Relaxed structures: Ba2IrCuCd4

In Ba2IrCuCd4, every Cu atom was replaced by Co, Ni or Au. Each began in the structure of Ba2IrCuCd4, and the atoms and the lattice relaxed within its symmetry.

Ba2IrCuCd4 (Amm2), relaxed in PBEsol (VASP):
{"group": "Amm2", "cell": {"a": 8.046, "b": 4.436, "c": 11.037}, "sites": [["Ba", "2a", 0, 0, 0.9892], ["Ba", "2b", 0.5, 0, 0.0984], ["Cd", "4c", 0.1936, 0, 0.7049], ["Cd", "4c", 0.3085, 0, 0.3816], ["Cu", "2b", 0.5, 0, 0.8182], ["Ir", "2a", 0, 0, 0.2648]]}
